Relaxed structures: CdCl2

Sheets with different numbers of (0001) layers were taken from layered CdCl2, stacked as in the bulk. Each sheet stands free in vacuum, and its atoms and in-plane lattice relaxed.

A sheet of CdCl2 (R-3m), 4 layers, relaxed in PBE+D3(BJ) (VASP):
12
Lattice="3.851 0 0 -1.9255 3.3351 0 0 0 33.355" pbc="T T F"
Cl 0 2.223 6.408
Cd 0 0 7.868
Cl 1.926 1.112 9.319
Cl 0 0 12.295
Cd 1.926 1.112 13.746
Cl 0 2.223 15.196
Cl 1.926 1.112 18.159
Cd 0 2.223 19.609
Cl 0 0 21.06
Cl 0 2.223 24.036
Cd 0 0 25.487
Cl 1.926 1.112 26.947
